Relaxed structures: SnGe3Se2Te2

In SnGe3Se2Te2, every Ge atom was replaced by Cd or Pb. Each began in the structure of SnGe3Se2Te2, and the atoms and the lattice relaxed within its symmetry.

SnGe3Se2Te2 (Pm), relaxed in rev-vdW-DF2 (Quantum ESPRESSO):
{"group": "Pm", "cell": {"a": 4.481, "b": 4.128, "c": 11.584, "beta": 90.86}, "sites": [["Ge", "1a", 0.5802, 0, 0.6284], ["Ge", "1a", 0.8909, 0, 0.1292], ["Ge", "1b", 0.0923, 0.5, 0.8773], ["Se", "1a", 0.9923, 0, 0.3472], ["Se", "1b", 0.5126, 0.5, 0.1395], ["Sn", "1b", 0.4187, 0.5, 0.3751], ["Te", "1a", 0.5115, 0, 0.8642], ["Te", "1b", 0.0016, 0.5, 0.639]]}

SnPb3Se2Te2 (Pm), relaxed in rev-vdW-DF2 (Quantum ESPRESSO):
{"group": "Pm", "cell": {"a": 4.547, "b": 4.46, "c": 12.6, "beta": 90.55}, "sites": [["Pb", "1a", 0.7109, 0, 0.8692], ["Pb", "1a", 0.7541, 0, 0.3853], ["Pb", "1b", 0.2458, 0.5, 0.1186], ["Se", "1a", 0.7981, 0, 0.6267], ["Se", "1b", 0.259, 0.5, 0.8681], ["Sn", "1b", 0.211, 0.5, 0.6335], ["Te", "1a", 0.7571, 0, 0.1234], ["Te", "1b", 0.2641, 0.5, 0.3752]]}

SnCd3Se2Te2 (Pm), held on the lattice of SnGe3Se2Te2, relaxed in rev-vdW-DF2 (Quantum ESPRESSO):
{"group": "Pm", "cell": {"a": 4.457, "b": 4.134, "c": 11.721, "beta": 91.14}, "sites": [["Cd", "1a", 0.6854, 0, 0.1299], ["Cd", "1a", 0.7552, 0, 0.6182], ["Cd", "1b", 0.2576, 0.5, 0.8842], ["Se", "1a", 0.7878, 0, 0.3665], ["Se", "1b", 0.2592, 0.5, 0.1235], ["Sn", "1b", 0.2304, 0.5, 0.3633], ["Te", "1a", 0.7638, 0, 0.884], ["Te", "1b", 0.2606, 0.5, 0.6304]]}
